Orthorhombic Mn6Pt5Ni from first principles

The starting structure is that of PtMn (P4/mmm), with 1/6 of the Pt replaced by Ni in one ordered arrangement.

Method
We optimised the atoms and lattice with plane-wave PBE in VASP, keeping the symmetry. We then ran SCAN (VASP) on the result. For comparison we relaxed it with the machine-learned potential PET-OMat-S.

Computing times, on virtual CPUs of a shared server
Method | k-points | One run
PBE (VASP) | 10×4×3 | 3.5 min on 8 CPUs
SCAN (VASP) | 10×4×3 | 12 min on 16 CPUs
PET-OMat-S | n/a | under 1 s on 1 CPU
One run is the wall time to compute the 12-atom cell from scratch, at fixed geometry with those k-points, plus any analysis of its bands, orbitals and charges, which differs between methods.

The density of states is a broadened average over interpolated bands, and can be 20% or more from the value at the Fermi level itself. The formation energy's elemental references include antiferromagnetic fcc Mn. The spins were started parallel, and another order may lie lower.

Properties
Formation energy (eV/atom): PBE gives −0.294, PET-OMat-S gives −0.314
Spin moment per atom (μB): PBE gives 2.20, SCAN gives 2.29
Volume per atom (Å³): PBE gives 14.71, PET-OMat-S gives 14.57
Bulk modulus (GPa): PET-OMat-S gives 138
Density of states within 0.4 eV of E_F (states/eV per atom): PBE gives 0.54, SCAN gives 0.28

It has no band gap in PBE, and the states at the Fermi level are mainly Mn d and Pt d. In GPAW, PBE gives a formation energy of −0.247 eV/atom. Local-orbital PBE in the program CP2K has no result, as it didn't converge within the allowed steps.

Stability
At 0 K, PET-OMat-S finds no imaginary vibration in a supercell of 48 atoms.

Structure
The crystal is orthorhombic (Pmmm). Its primitive cell in extended XYZ format, in Å:
12
Lattice="2.9159 0 0 0 6.8901 0 0 0 8.7877" pbc="T T T"
Mn 0 5.234 5.802
Mn 0 1.656 5.802
Mn 0 5.234 2.986
Mn 0 1.656 2.986
Mn 0 5.145 0
Mn 0 1.745 0
Ni 1.458 0 4.394
Pt 1.458 3.445 4.394
Pt 1.458 3.445 1.501
Pt 1.458 0 1.487
Pt 1.458 3.445 7.287
Pt 1.458 0 7.301